Relaxed structures: MgCdSe2

In MgCdSe2, one Se atom in 24 (site 5 of 6) was replaced by P or As. All runs used one cell of 48 atoms, in which the atoms and the lattice relaxed.

MgCdSe2 (P3m1), relaxed in r2SCAN+rVV10:
{"group": "P3m1", "cell": {"a": 4.263, "c": 20.762}, "sites": [["Cd", "1b", "1/3", "2/3", 0.6662], ["Cd", "1c", "2/3", "1/3", 0.4943], ["Cd", "1c", "2/3", "1/3", 0.8376], ["Mg", "1b", "1/3", "2/3", 0.0061], ["Mg", "1b", "1/3", "2/3", 0.3294], ["Mg", "1c", "2/3", "1/3", 0.1675], ["Se", "1b", "1/3", "2/3", 0.2055], ["Se", "1b", "1/3", "2/3", 0.5388], ["Se", "1b", "1/3", "2/3", 0.8822], ["Se", "1c", "2/3", "1/3", 0.0437], ["Se", "1c", "2/3", "1/3", 0.3667], ["Se", "1c", "2/3", "1/3", 0.7103]]}

P substituting for Se (site 5 of 6) in MgCdSe2 (P3m1), 1 in 24, spin-polarized, relaxed in r2SCAN:
{"group": "P3m1", "cell": {"a": 8.587, "c": 20.716}, "sites": [["Cd", "1a", 0, 0, 0.6673], ["Cd", "1c", "2/3", "1/3", 0.4946], ["Cd", "1c", "2/3", "1/3", 0.8383], ["Cd", "3d", 0.0006, 0.5003, 0.6669], ["Cd", "3d", 0.1667, 0.3334, 0.4942], ["Cd", "3d", 0.1673, 0.3346, 0.8396], ["Mg", "1a", 0, 0, 0.0064], ["Mg", "1a", 0, 0, 0.3296], ["Mg", "1c", "2/3", "1/3", 0.1666], ["Mg", "3d", 0.1656, 0.3312, 0.1665], ["Mg", "3d", 0.5004, 0.0009, 0.3285], ["Mg", "3d", 0.5009, 0.0018, 0.0096], ["P", "1c", "2/3", "1/3", 0.037], ["Se", "1a", 0, 0, 0.2055], ["Se", "1a", 0, 0, 0.5383], ["Se", "1a", 0, 0, 0.882], ["Se", "1c", "2/3", "1/3", 0.3659], ["Se", "1c", "2/3", "1/3", 0.71], ["Se", "3d", 0.0002, 0.5001, 0.5383], ["Se", "3d", 0.1662, 0.3325, 0.0435], ["Se", "3d", 0.1668, 0.3335, 0.7108], ["Se", "3d", 0.1671, 0.3341, 0.3655], ["Se", "3d", 0.5006, 0.0012, 0.2035], ["Se", "3d", 0.5006, 0.0013, 0.8836]]}

P substituting for Se (site 5 of 6) in MgCdSe2 (P3m1), 1 in 24, spin-polarized, relaxed in PBEsol:
{"group": "P3m1", "cell": {"a": 8.53, "c": 20.636}, "sites": [["Cd", "1a", 0, 0, 0.6667], ["Cd", "1c", "2/3", "1/3", 0.4951], ["Cd", "1c", "2/3", "1/3", 0.8386], ["Cd", "3d", 0.1667, 0.3335, 0.4946], ["Cd", "3d", 0.1669, 0.3338, 0.8385], ["Cd", "3d", 0.5001, 0.0001, 0.6667], ["Mg", "1a", 0, 0, 0.007], ["Mg", "1a", 0, 0, 0.3297], ["Mg", "1c", "2/3", "1/3", 0.1623], ["Mg", "3d", 0.1665, 0.333, 0.1668], ["Mg", "3d", 0.5005, 0.001, 0.329], ["Mg", "3d", 0.5031, 0.0062, 0.0091], ["P", "1c", "2/3", "1/3", 0.0391], ["Se", "1a", 0, 0, 0.2055], ["Se", "1a", 0, 0, 0.5388], ["Se", "1a", 0, 0, 0.8811], ["Se", "1c", "2/3", "1/3", 0.3677], ["Se", "1c", "2/3", "1/3", 0.7104], ["Se", "3d", 0.0001, 0.5, 0.882], ["Se", "3d", 0.0002, 0.5001, 0.539], ["Se", "3d", 0.1667, 0.3334, 0.7103], ["Se", "3d", 0.1668, 0.3336, 0.0428], ["Se", "3d", 0.1669, 0.3339, 0.3671], ["Se", "3d", 0.5008, 0.0015, 0.2045]]}

P substituting for Se (site 5 of 6) in MgCdSe2 (P3m1), 1 in 24, spin-polarized, relaxed in r2SCAN+rVV10:
{"group": "P3m1", "cell": {"a": 8.552, "c": 20.627}, "sites": [["Cd", "1a", 0, 0, 0.6673], ["Cd", "1c", "2/3", "1/3", 0.4948], ["Cd", "1c", "2/3", "1/3", 0.838], ["Cd", "3d", 0.0006, 0.5003, 0.667], ["Cd", "3d", 0.1667, 0.3334, 0.4944], ["Cd", "3d", 0.1674, 0.3348, 0.8395], ["Mg", "1a", 0, 0, 0.0062], ["Mg", "1a", 0, 0, 0.3298], ["Mg", "1c", "2/3", "1/3", 0.1664], ["Mg", "3d", 0.1656, 0.3312, 0.1665], ["Mg", "3d", 0.5004, 0.0009, 0.3287], ["Mg", "3d", 0.5008, 0.0017, 0.0095], ["P", "1c", "2/3", "1/3", 0.0367], ["Se", "1a", 0, 0, 0.2057], ["Se", "1a", 0, 0, 0.5385], ["Se", "1a", 0, 0, 0.8817], ["Se", "1c", "2/3", "1/3", 0.3661], ["Se", "1c", "2/3", "1/3", 0.7098], ["Se", "3d", 0.0002, 0.5001, 0.5384], ["Se", "3d", 0.1662, 0.3325, 0.0433], ["Se", "3d", 0.1668, 0.3335, 0.7107], ["Se", "3d", 0.1671, 0.3342, 0.3657], ["Se", "3d", 0.5006, 0.0011, 0.2036], ["Se", "3d", 0.5007, 0.0013, 0.8834]]}

As substituting for Se (site 5 of 6) in MgCdSe2 (P3m1), 1 in 24, spin-polarized, relaxed in r2SCAN:
{"group": "P3m1", "cell": {"a": 8.552, "c": 20.966}, "sites": [["As", "1c", "2/3", "1/3", 0.0467], ["Cd", "1a", 0, 0, 0.6652], ["Cd", "1c", "2/3", "1/3", 0.4936], ["Cd", "1c", "2/3", "1/3", 0.8384], ["Cd", "3d", 0.1658, 0.3317, 0.8362], ["Cd", "3d", 0.1667, 0.3334, 0.4942], ["Cd", "3d", 0.5006, 0.0011, 0.6657], ["Mg", "1a", 0, 0, 0.0063], ["Mg", "1a", 0, 0, 0.3289], ["Mg", "1c", "2/3", "1/3", 0.1697], ["Mg", "3d", 0.0008, 0.5004, 0.0041], ["Mg", "3d", 0.001, 0.5005, 0.3299], ["Mg", "3d", 0.1671, 0.3343, 0.1678], ["Se", "1a", 0, 0, 0.2057], ["Se", "1a", 0, 0, 0.5388], ["Se", "1a", 0, 0, 0.8824], ["Se", "1c", "2/3", "1/3", 0.367], ["Se", "1c", "2/3", "1/3", 0.7111], ["Se", "3d", 0.0021, 0.501, 0.8809], ["Se", "3d", 0.0023, 0.5011, 0.2073], ["Se", "3d", 0.1663, 0.3326, 0.3676], ["Se", "3d", 0.1666, 0.3331, 0.7096], ["Se", "3d", 0.1667, 0.3334, 0.0441], ["Se", "3d", 0.5002, 0.0004, 0.539]]}

As substituting for Se (site 5 of 6) in MgCdSe2 (P3m1), 1 in 24, spin-polarized, relaxed in PBEsol:
{"group": "P3m1", "cell": {"a": 8.51, "c": 20.833}, "sites": [["As", "1c", "2/3", "1/3", 0.0467], ["Cd", "1a", 0, 0, 0.6653], ["Cd", "1c", "2/3", "1/3", 0.4944], ["Cd", "1c", "2/3", "1/3", 0.8378], ["Cd", "3d", 0.1658, 0.3316, 0.8354], ["Cd", "3d", 0.1667, 0.3333, 0.4951], ["Cd", "3d", 0.5006, 0.0012, 0.6657], ["Mg", "1a", 0, 0, 0.0057], ["Mg", "1a", 0, 0, 0.3297], ["Mg", "1c", "2/3", "1/3", 0.1699], ["Mg", "3d", 0.0013, 0.5006, 0.3309], ["Mg", "3d", 0.1672, 0.3344, 0.1678], ["Mg", "3d", 0.5003, 0.0005, 0.0034], ["Se", "1a", 0, 0, 0.2059], ["Se", "1a", 0, 0, 0.5392], ["Se", "1a", 0, 0, 0.8809], ["Se", "1c", "2/3", "1/3", 0.3682], ["Se", "1c", "2/3", "1/3", 0.7106], ["Se", "3d", 0.0022, 0.5011, 0.8793], ["Se", "3d", 0.0025, 0.5012, 0.2078], ["Se", "3d", 0.1662, 0.3324, 0.369], ["Se", "3d", 0.1666, 0.3332, 0.709], ["Se", "3d", 0.1668, 0.3336, 0.0435], ["Se", "3d", 0.5002, 0.0005, 0.5393]]}

As substituting for Se (site 5 of 6) in MgCdSe2 (P3m1), 1 in 24, spin-polarized, relaxed in r2SCAN+rVV10:
{"group": "P3m1", "cell": {"a": 8.51, "c": 20.896}, "sites": [["As", "1c", "2/3", "1/3", 0.0469], ["Cd", "1a", 0, 0, 0.6651], ["Cd", "1c", "2/3", "1/3", 0.4936], ["Cd", "1c", "2/3", "1/3", 0.8383], ["Cd", "3d", 0.1657, 0.3314, 0.8358], ["Cd", "3d", 0.1667, 0.3334, 0.4943], ["Cd", "3d", 0.5007, 0.0014, 0.6656], ["Mg", "1a", 0, 0, 0.0063], ["Mg", "1a", 0, 0, 0.329], ["Mg", "1c", "2/3", "1/3", 0.1697], ["Mg", "3d", 0.0003, 0.5002, 0.0038], ["Mg", "3d", 0.0012, 0.5006, 0.3301], ["Mg", "3d", 0.1672, 0.3344, 0.1677], ["Se", "1a", 0, 0, 0.2057], ["Se", "1a", 0, 0, 0.539], ["Se", "1a", 0, 0, 0.8823], ["Se", "1c", "2/3", "1/3", 0.3673], ["Se", "1c", "2/3", "1/3", 0.7112], ["Se", "3d", 0.0023, 0.5012, 0.2076], ["Se", "3d", 0.0024, 0.5012, 0.8806], ["Se", "3d", 0.1662, 0.3325, 0.368], ["Se", "3d", 0.1666, 0.3331, 0.7095], ["Se", "3d", 0.1668, 0.3336, 0.0439], ["Se", "3d", 0.5002, 0.0004, 0.5392]]}
